Computed properties of TaSiCSn (Pmm2)

This crystal was built from GeSiCSn (Pmm2; itself made from SiC by substitution) by replacing Ge by Ta.

The geometry is from PBE (VASP, 520 eV cutoff) under symmetry constraints. Values from the machine-learned potential PET-OMat-S follow a separate relaxation.

Computing times, on virtual CPUs of a shared server
Method | k-points | One run
PBE (VASP) | 12×9×7 | 89 s on 1 CPU
r2SCAN (VASP) | 12×9×7 | 4.5 min on 1 CPU
PET-OMat-S | n/a | under 1 s on 1 CPU
One run is the wall time to compute the 4-atom cell from scratch, at fixed geometry with those k-points, plus any analysis of its bands, orbitals and charges, which differs between methods.

The cell's proportions changed by 66% as it relaxed. The density of states is a broadened average over interpolated bands, and can be 20% or more from the value at the Fermi level itself. The formation energy's elemental references include diamond-cubic C. The Fermi velocity is from interpolated bands, which at times puts it 10 to 20% too low.

data_TaSiCSn
_symmetry_space_group_name_H-M 'Pmm2'
_symmetry_Int_Tables_number 25
_cell_length_a 2.992
_cell_length_b 3.109
_cell_length_c 7.341
_cell_angle_alpha 90
_cell_angle_beta 90
_cell_angle_gamma 90
loop_
_atom_site_label
_atom_site_fract_x
_atom_site_fract_y
_atom_site_fract_z
C1 0 0 0.0283
Si1 0.5 0 0.1753
Ta1 0.5 0.5 0.4771
Sn1 0 0.5 0.8192

At 0 K, PET-OMat-S finds it unstable against strain. In PBE it is unstable against its elements.

Property | PBE | PET-OMat-S
Formation energy (eV/atom) | 0.540 | 0.533
Volume per atom (Å³) | 17.07 | 17.09
Density of states at E_F (states/eV per atom) | 0.57 | n/a
Mean Fermi velocity (10⁵ m/s) | 3.6 | n/a

It has no band gap in PBE.